Relaxed structures: FeCoB

Films of FeCoB with (110) faces were cut to different thicknesses. Each has the bulk's composition, and bare surfaces. Indices refer to the conventional cell of the ordered crystal (Fmmm). On the tetragonal axes of the simpler crystal in which Fe and Co aren't told apart, (110) is of the type {112}. The in-plane lattice was held at the bulk's, and all atoms relaxed.

FeCoB (Fmmm), spin-polarized, relaxed in PBEsol (GPAW):
{"group": "Fmmm", "cell": {"a": 4.142, "b": 6.967, "c": 7.154}, "sites": [["B", "8f", 0.25, 0.25, 0.25], ["Co", "8i", 0, 0, 0.3354], ["Fe", "8h", 0, 0.1654, 0]]}

The (110) surface of FeCoB (Fmmm), 3.5 Å film, spin-polarized, relaxed in PBEsol (GPAW):
12
Lattice="7.1538 0 0 0 4.0525 0 0 0 15.9474" pbc="T T F"
Fe 3.577 1.989 6.738
Co 1.242 2.971 7.061
Co 5.911 2.971 7.061
B 1.886 0.926 7.204
B 5.268 0.926 7.204
Fe 0 0.973 7.945
Fe 3.577 3.956 8.003
B 1.691 4.002 8.743
B 5.463 4.002 8.743
Co 2.335 1.958 8.887
Co 4.819 1.958 8.887
Fe 0 2.94 9.209

The (110) surface of FeCoB (Fmmm), 5.3 Å film, spin-polarized, relaxed in PBEsol (GPAW):
18
Lattice="7.1538 0 0 0 4.0525 0 0 0 17.7209" pbc="T T F"
Fe 3.577 1.958 6.532
B 1.832 0.92 7.169
B 5.322 0.92 7.169
Co 1.212 2.982 7.159
Co 5.942 2.982 7.159
Fe 3.577 3.95 7.668
Fe 0 0.969 8.112
Co 2.417 1.935 8.86
Co 4.737 1.935 8.86
B 1.781 3.961 8.86
B 5.373 3.961 8.86
Fe 0 2.901 9.609
Fe 3.577 3.972 10.053
Co 1.212 0.888 10.562
Co 5.942 0.888 10.562
B 1.832 2.95 10.552
B 5.322 2.95 10.552
Fe 3.577 1.912 11.189

The (110) surface of FeCoB (Fmmm), 7.1 Å film, spin-polarized, relaxed in PBEsol (GPAW):
24
Lattice="7.1538 0 0 0 4.0525 0 0 0 19.4945" pbc="T T F"
Fe 3.577 1.991 6.559
Co 1.235 2.975 7.147
Co 5.918 2.975 7.147
B 1.853 0.945 7.174
B 5.301 0.945 7.174
Fe 3.577 3.975 7.688
Fe 0 0.967 8.036
B 1.8 3.985 8.826
B 5.354 3.985 8.826
Co 2.418 1.962 8.925
Co 4.736 1.962 8.925
Fe 0 2.922 9.388
Fe 3.577 3.942 10.107
Co 1.159 0.85 10.569
Co 5.995 0.85 10.569
B 1.777 2.879 10.669
B 5.377 2.879 10.669
Fe 3.577 1.844 11.459
Fe 0 2.889 11.807
B 1.724 1.867 12.32
B 5.43 1.867 12.32
Co 2.342 3.889 12.348
Co 4.812 3.889 12.348
Fe 0 0.82 12.936
